Relaxed structures: TiCoAl2

Films of TiCoAl2 with (11-20) faces were cut to different thicknesses. Each has the bulk's composition, and bare surfaces. Indices refer to the conventional cell of the ordered crystal (R-3m). The in-plane lattice was held at the bulk's, and all atoms relaxed.

TiCoAl2 (R-3m), spin-polarized, relaxed in r2SCAN:
{"group": "R-3m", "cell": {"a": 2.779, "c": 26.105}, "sites": [["Al", "6c", 0, 0, 0.2428], ["Co", "3b", 0, 0, 0.5], ["Ti", "3a", 0, 0, 0]]}

TiCoAl2 (R-3m), spin-polarized, relaxed in PBEsol:
{"group": "R-3m", "cell": {"a": 2.765, "c": 25.564}, "sites": [["Al", "6c", 0, 0, 0.2402], ["Co", "3b", 0, 0, 0.5], ["Ti", "3a", 0, 0, 0]]}

The (11-20) surface of TiCoAl2 (R-3m), 4.1 Å film, spin-polarized, relaxed in r2SCAN:
12
Lattice="8.8486 0.0264 0 -0.8871 4.7315 0 0 0 15.7658" pbc="T T F"
Al 2.222 1.158 6.514
Al 5.74 3.599 6.514
Ti -0.444 2.366 6.559
Co 4.424 0.013 6.799
Ti 0 0 7.883
Al 6.23 1.299 7.883
Co 3.981 2.379 7.883
Al 1.732 3.459 7.883
Co 4.424 0.013 8.967
Ti -0.444 2.366 9.206
Al 2.222 1.158 9.252
Al 5.74 3.599 9.252

The (11-20) surface of TiCoAl2 (R-3m), 4.1 Å film, spin-polarized, relaxed in PBEsol:
12
Lattice="8.6692 0.0011 0 -0.8825 4.7072 0 0 0 15.7658" pbc="T T F"
Al 2.203 1.159 6.489
Al 5.584 3.55 6.489
Ti -0.441 2.354 6.56
Co 4.335 0.001 6.812
Ti 0 0 7.883
Al 6.102 1.274 7.883
Co 3.893 2.354 7.883
Al 1.685 3.435 7.883
Co 4.335 0.001 8.954
Ti -0.441 2.354 9.206
Al 2.203 1.159 9.277
Al 5.584 3.55 9.277

The (11-20) surface of TiCoAl2 (R-3m), 5.5 Å film, spin-polarized, relaxed in r2SCAN:
16
Lattice="8.8486 0.0264 0 -0.8871 4.7315 0 0 0 17.1486" pbc="T T F"
Ti -0.444 2.366 6.44
Al 2.212 1.059 6.525
Al 5.75 3.699 6.525
Co 4.424 0.013 7.128
Co 3.981 2.379 7.736
Ti 0 0 7.868
Al 6.282 1.361 7.858
Al 1.68 3.397 7.858
Al 2.123 1.032 9.29
Ti -0.444 2.366 9.281
Al 5.838 3.726 9.29
Co 4.424 0.013 9.413
Co 3.981 2.379 10.02
Al 6.193 1.333 10.623
Al 1.768 3.425 10.623
Ti 0 0 10.709

The (11-20) surface of TiCoAl2 (R-3m), 5.5 Å film, spin-polarized, relaxed in PBEsol:
16
Lattice="8.6692 0.0011 0 -0.8825 4.7072 0 0 0 17.1486" pbc="T T F"
Al 2.221 1.095 6.504
Ti -0.441 2.354 6.502
Al 5.566 3.613 6.504
Co 4.335 0.001 7.05
Al 6.11 1.31 7.84
Co 3.893 2.354 7.819
Al 1.677 3.398 7.84
Ti 0 0 7.897
Co 4.335 0.001 9.329
Al 2.118 1.045 9.308
Ti -0.441 2.354 9.252
Al 5.669 3.664 9.308
Co 3.893 2.354 10.098
Ti 0 0 10.646
Al 6.007 1.26 10.645
Al 1.78 3.449 10.645

The (11-20) surface of TiCoAl2 (R-3m), 6.9 Å film, spin-polarized, relaxed in r2SCAN:
20
Lattice="8.8486 0.0264 0 -0.8871 4.7315 0 0 0 18.5315" pbc="T T F"
Ti -0.444 2.366 6.417
Al 2.282 1.147 6.534
Al 5.679 3.611 6.534
Co 4.424 0.013 7.007
Ti 0 0 7.805
Al 6.263 1.313 7.853
Co 3.981 2.379 7.935
Al 1.698 3.445 7.853
Co 4.424 0.013 9.266
Al 2.194 1.139 9.266
Ti -0.444 2.366 9.266
Al 5.768 3.619 9.266
Co 3.981 2.379 10.596
Ti 0 0 10.727
Al 6.263 1.313 10.678
Al 1.698 3.445 10.678
Co 4.424 0.013 11.525
Al 2.282 1.147 11.997
Al 5.679 3.611 11.997
Ti -0.444 2.366 12.114

The (11-20) surface of TiCoAl2 (R-3m), 6.9 Å film, spin-polarized, relaxed in PBEsol:
20
Lattice="8.6692 0.0011 0 -0.8825 4.7072 0 0 0 18.5315" pbc="T T F"
Ti -0.441 2.354 6.441
Al 2.25 1.14 6.507
Al 5.536 3.568 6.507
Co 4.335 0.001 7.01
Ti 0 0 7.84
Al 6.127 1.284 7.849
Al 1.66 3.424 7.849
Co 3.893 2.354 7.964
Co 4.335 0.001 9.266
Al 2.158 1.119 9.266
Ti -0.441 2.354 9.266
Al 5.628 3.59 9.266
Co 3.893 2.354 10.568
Ti 0 0 10.691
Al 6.127 1.284 10.682
Al 1.66 3.424 10.682
Co 4.335 0.001 11.522
Al 2.25 1.14 12.024
Al 5.536 3.568 12.024
Ti -0.441 2.354 12.09

The (11-20) surface of TiCoAl2 (R-3m), 8.3 Å film, spin-polarized, relaxed in r2SCAN:
24
Lattice="8.8486 0.0264 0 -0.8871 4.7315 0 0 0 19.9144" pbc="T T F"
Ti -0.444 2.366 6.367
Al 2.303 1.126 6.524
Al 5.659 3.632 6.524
Co 4.424 0.013 7.176
Ti 0 0 7.732
Al 6.282 1.338 7.837
Al 1.68 3.419 7.837
Co 3.981 2.379 7.952
Ti -0.444 2.366 9.202
Al 2.165 1.094 9.265
Al 5.796 3.664 9.265
Co 4.424 0.013 9.439
Co 3.981 2.379 10.476
Al 6.24 1.298 10.65
Al 1.722 3.46 10.65
Ti 0 0 10.713
Co 4.424 0.013 11.963
Al 2.123 1.054 12.078
Al 5.838 3.704 12.078
Ti -0.444 2.366 12.182
Co 3.981 2.379 12.739
Al 6.102 1.266 13.391
Al 1.859 3.492 13.391
Ti 0 0 13.547

The (11-20) surface of TiCoAl2 (R-3m), 8.3 Å film, spin-polarized, relaxed in PBEsol:
24
Lattice="8.6692 0.0011 0 -0.8825 4.7072 0 0 0 19.9144" pbc="T T F"
Ti -0.441 2.354 6.431
Al 2.29 1.125 6.509
Al 5.497 3.584 6.509
Co 4.335 0.001 7.151
Ti 0 0 7.725
Al 6.127 1.307 7.846
Al 1.66 3.401 7.846
Co 3.893 2.354 8.001
Ti -0.441 2.354 9.211
Al 2.141 1.081 9.26
Al 5.646 3.628 9.26
Co 4.335 0.001 9.434
Co 3.893 2.354 10.48
Ti 0 0 10.704
Al 6.087 1.274 10.654
Al 1.699 3.434 10.654
Co 4.335 0.001 11.914
Al 2.101 1.048 12.068
Al 5.686 3.661 12.068
Ti -0.441 2.354 12.189
Co 3.893 2.354 12.763
Al 5.938 1.23 13.405
Al 1.849 3.478 13.405
Ti 0 0 13.483
